Relaxed structures: Co

In pure Co, one Co atom in 27 was replaced by Si, Rh or Pb. All runs used one cell of 27 atoms, in which the atoms and the lattice relaxed.

Si substituting for Co in Co (Fm-3m), 1 in 27, spin-polarized, relaxed in PBEsol:
{"group": "Fm-3m", "cell": {"a": 10.397}, "sites": [["Co", "24e", 0, 0, 0.3336], ["Co", "32f", 0.1669, 0.1669, 0.3331], ["Co", "48h", 0, 0.1681, 0.1681], ["Si", "4a", 0, 0, 0]]}

Rh substituting for Co in Co (Fm-3m), 1 in 27, spin-polarized, relaxed in PBEsol:
{"group": "Fm-3m", "cell": {"a": 10.462}, "sites": [["Co", "24e", 0, 0, 0.3335], ["Co", "32f", 0.1667, 0.1667, 0.3333], ["Co", "48h", 0, 0.1689, 0.1689], ["Rh", "4a", 0, 0, 0]]}

Pb substituting for Co in Co (Fm-3m), 1 in 27, spin-polarized, relaxed in PBEsol:
{"group": "Fm-3m", "cell": {"a": 10.535}, "sites": [["Co", "24e", 0, 0, 0.3331], ["Co", "32f", 0.167, 0.167, 0.333], ["Co", "48h", 0, 0.1737, 0.1737], ["Pb", "4a", 0, 0, 0]]}
